Relaxed structures: Pd3CuIn2

Films of Pd3CuIn2 were cut with (110) or (101) faces. Each has the bulk's composition, and bare surfaces. Indices refer to the conventional cell of the ordered crystal (P4/mmm). On the cubic axes of the simpler crystal in which Cu and In aren't told apart, (110) is of the type {110} and (101) is of the type {310}. The in-plane lattice was held at the bulk's, and all atoms relaxed.

Pd3CuIn2 (P4/mmm), relaxed in PBEsol:
{"group": "P4/mmm", "cell": {"a": 3.255, "c": 8.891}, "sites": [["Cu", "1d", 0.5, 0.5, 0.5], ["In", "2h", 0.5, 0.5, 0.1813], ["Pd", "1a", 0, 0, 0], ["Pd", "2g", 0, 0, 0.3468]]}

Pd3CuIn2 (P4/mmm), relaxed in r2SCAN+SOC:
{"group": "P4/mmm", "cell": {"a": 3.271, "c": 8.968}, "sites": [["Cu", "1d", 0.5, 0.5, 0.5], ["In", "2h", 0.5, 0.5, 0.1814], ["Pd", "1a", 0, 0, 0], ["Pd", "2g", 0, 0, 0.3467]]}

The (110) surface of Pd3CuIn2 (P4/mmm), 9.2 Å film, relaxed in r2SCAN:
24
Lattice="8.9679 0 0 0 4.6275 0 0 0 19.9052" pbc="T T F"
In 1.66 0 6.223
In 7.308 0 6.223
Cu 4.484 0 6.572
Pd 0 2.314 6.618
Pd 3.082 2.314 6.655
Pd 5.886 2.314 6.655
Pd 0 0 8.681
Pd 3.084 0 8.753
Pd 5.884 0 8.753
In 1.592 2.314 8.854
Cu 4.484 2.314 8.895
In 7.376 2.314 8.854
Cu 4.484 0 11.01
In 1.592 0 11.051
In 7.376 0 11.051
Pd 0 2.314 11.224
Pd 3.084 2.314 11.153
Pd 5.884 2.314 11.153
Pd 3.082 0 13.25
Pd 5.886 0 13.25
Pd 0 0 13.288
Cu 4.484 2.314 13.333
In 1.66 2.314 13.682
In 7.308 2.314 13.682

The (110) surface of Pd3CuIn2 (P4/mmm), 9.2 Å film, relaxed in PBEsol:
24
Lattice="8.8914 0 0 0 4.6035 0 0 0 19.9052" pbc="T T F"
In 1.645 0 6.235
In 7.247 0 6.235
Cu 4.446 0 6.569
Pd 0 2.302 6.633
Pd 3.061 2.302 6.682
Pd 5.831 2.302 6.682
Pd 0 0 8.663
Pd 3.056 0 8.743
Pd 5.836 0 8.743
In 1.575 2.302 8.87
Cu 4.446 2.302 8.919
In 7.316 2.302 8.87
In 1.575 0 11.035
Cu 4.446 0 10.987
In 7.316 0 11.035
Pd 0 2.302 11.242
Pd 3.056 2.302 11.162
Pd 5.836 2.302 11.162
Pd 3.061 0 13.223
Pd 5.831 0 13.223
Pd 0 0 13.273
Cu 4.446 2.302 13.336
In 1.645 2.302 13.67
In 7.247 2.302 13.67

The (101) surface of Pd3CuIn2 (P4/mmm), 9.2 Å film, relaxed in r2SCAN:
18
Lattice="9.5462 0 0 0 3.2721 0 0 0 21.2339" pbc="T T F"
In 0.955 1.636 6.551
Pd 5.21 0 6.703
Pd 8.513 0 7.606
Cu 3.486 1.636 7.66
In 6.42 1.636 8.384
Pd 1.775 0 8.675
Pd 4.418 0 9.533
In 9.355 1.636 9.679
Pd 7.29 0 10.617
Cu 2.517 1.636 10.617
In 5.224 1.636 11.555
Pd 0.615 0 11.701
Pd 3.258 0 12.559
In 8.16 1.636 12.85
Pd 6.066 0 13.628
Cu 1.547 1.636 13.574
Pd 9.369 0 14.531
In 4.079 1.636 14.683

The (101) surface of Pd3CuIn2 (P4/mmm), 9.2 Å film, relaxed in PBEsol:
18
Lattice="9.4685 0 0 0 3.2552 0 0 0 21.2339" pbc="T T F"
In 0.955 1.628 6.568
Pd 5.196 0 6.728
Pd 8.447 0 7.617
Cu 3.468 1.628 7.665
In 6.375 1.628 8.412
Pd 1.765 0 8.684
Pd 4.379 0 9.536
In 9.284 1.628 9.682
Pd 7.23 0 10.617
Cu 2.496 1.628 10.617
In 5.177 1.628 11.552
Pd 0.613 0 11.698
Pd 3.227 0 12.55
In 8.085 1.628 12.822
Pd 6.014 0 13.617
Cu 1.524 1.628 13.569
Pd 9.265 0 14.506
In 4.037 1.628 14.666

The (101) surface of Pd3CuIn2 (P4/mmm), 9.2 Å film, relaxed in r2SCAN+SOC:
18
Lattice="9.5461 0 0 0 3.2713 0 0 0 21.2339" pbc="T T F"
In 0.953 1.636 6.554
Pd 5.21 0 6.703
Pd 8.513 0 7.607
Cu 3.485 1.636 7.659
In 6.42 1.636 8.385
Pd 1.775 0 8.675
Pd 4.419 0 9.532
In 9.356 1.636 9.68
Pd 7.29 0 10.617
Cu 2.517 1.636 10.617
In 5.224 1.636 11.554
Pd 0.614 0 11.702
Pd 3.258 0 12.559
In 8.159 1.636 12.849
Pd 6.067 0 13.627
Cu 1.548 1.636 13.575
Pd 9.369 0 14.531
In 4.08 1.636 14.68
